Crystal record: Sr2Ag3GaAl4 (P-4m2)

The starting structure is a calculated one from the Alexandria database (agm004529925).

We optimised the atoms and lattice with plane-wave r2SCAN in our DFT code, keeping the symmetry. For comparison we relaxed it with PBEsol (our DFT code), the machine-learned potential PET-MAD-S 1.6 and the hybrid HSE06 (our DFT code).

Computing times, on virtual CPUs of a shared AMD EPYC server
Method | k-points | One run
r2SCAN (our DFT code) | 7×7×3 | 71 s on 1 CPU
r2SCAN (VASP) | 7×7×3 | not given
PBEsol (our DFT code) | 7×7×3 | 44 s on 1 CPU
r2SCAN (our DFT code, second run) | 7×7×3 | 57 s on 1 CPU
HSE06 (our DFT code) | 7×7×3 | 87 s on 4 CPUs
PET-MAD-S 1.6 | n/a | under 1 s on 1 CPU
One run is the wall time to compute the 10-atom cell from scratch, at fixed geometry with those k-points, plus any analysis of its bands, orbitals and charges, which differs between methods.

HSE06 tends to make a metal's bands too wide and its moments too large, so a GGA is often nearer to measurement. The density of states is a broadened average over interpolated bands, and can be 20% or more from the value at the Fermi level itself.

The crystal is tetragonal (P-4m2). Its primitive cell in JSON:
{"lattice_angstrom": [[4.444, 0.0, 0.0], [0.0, 4.444, 0.0], [0.0, 0.0, 11.0108]], "species": ["Al", "Al", "Al", "Al", "Ga", "Sr", "Sr", "Ag", "Ag", "Ag"], "fractional": [[0.5, 0.5, 0.5], [0.0, 0.0, 0.5], [0.0, 0.5, 0.8687], [0.5, 0.0, 0.1313], [0.5, 0.5, 0.0], [0.0, 0.5, 0.2481], [0.5, 0.0, 0.7519], [0.0, 0.0, 0.0], [0.0, 0.5, 0.6309], [0.5, 0.0, 0.3691]]}

At 0 K, PBEsol finds no imaginary vibration at the zone centre.

Property | Method and value
Formation energy (eV/atom) | r2SCAN gives −0.296, PBEsol gives −0.299, PET-MAD-S 1.6 gives −0.306, HSE06 gives −0.265
Bulk modulus (GPa) | PBEsol gives 66, PET-MAD-S 1.6 gives 59, HSE06 gives 60
Density of states within 0.4 eV of E_F (states/eV per atom) | r2SCAN gives 0.43, PBEsol gives 0.46, HSE06 gives 0.39
Shear modulus (GPa) | PBEsol gives 26, PET-MAD-S 1.6 gives 27, HSE06 gives 26